CdZn6S7 (R3m)

CdZn6S7 was derived from CdZn6O7 (R3m; itself made from ZnO by substitution) by replacing O by S.

Method
r2SCAN: meta-GGA DFT, gave the structure
HSE06: hybrid DFT, at the r2SCAN geometry

Computing times, on virtual CPUs of a shared AMD EPYC server
Method | k-points | One run
r2SCAN | 7×7×7 | 3.3 min on 2 CPUs
r2SCAN+D4 | 7×7×7 | 88 s on 1 CPU
HSE06 | 4×4×4 | 60 s on 4 CPUs
One run is the wall time to compute the 14-atom cell from scratch, at fixed geometry with those k-points, plus any analysis of its bands, orbitals and charges, which differs between methods.

The formation energy's elemental references include the S8 molecule. For the thermal conductivity, force constants were fitted to randomly displaced supercells, with k-meshes of their own, for the phonons' Boltzmann equation with three-phonon, four-phonon and isotope scattering. The crystal is perfect, ordered and at its 0 K volume, and conduction and scattering by electrons are left out. With r2SCAN or PBEsol, half of about 90 measured crystals came within a fifth and nine in ten within a factor of 2, not counting the softest and most anharmonic, for which no value is given. A random alloy can conduct several times less than an ordered one, and tens of times less if its masses differ widely. A learned potential lacks long-range dipole forces, and is typically 10 to 25% from DFT.

Structure
The crystal is trigonal (R3m). Its primitive cell in extended XYZ format, in Å:
14
Lattice="-1.9251 3.3343 0 1.9251 3.3343 0 -1.9251 -1.1114 -22.1713" pbc="T T T"
S 0 2.223 -0.578
S 0 4.446 -4.204
S -1.925 3.334 -7.282
S 0 2.223 -10.375
S -1.925 1.111 -13.467
S -1.925 3.334 -16.56
S 0 2.223 -19.652
Zn 0 2.223 -21.983
Zn 0 4.446 -6.526
Zn -1.925 3.334 -9.614
Zn 0 2.223 -12.706
Zn -1.925 1.111 -15.799
Zn -1.925 3.334 -18.891
Cd 0 2.223 -3.105

Properties
Method | Band gap (eV) | Formation energy (eV/atom) | Volume per atom (Å³) | Mean lattice thermal conductivity at 300 K (W/(m K))
r2SCAN | 2.14 | −0.957 | 20.33 | 12.8
HSE06 | 2.76 | n/a | n/a | n/a

In r2SCAN the gap is direct; the valence edge is mainly S p; the conduction edge is mainly Zn s and S s.

Experiment
A sample of this composition has been made, with a cell that fits P63mc (Skinner et al., 1961).

Stability
At 0 K, r2SCAN finds no imaginary vibration at the zone centre.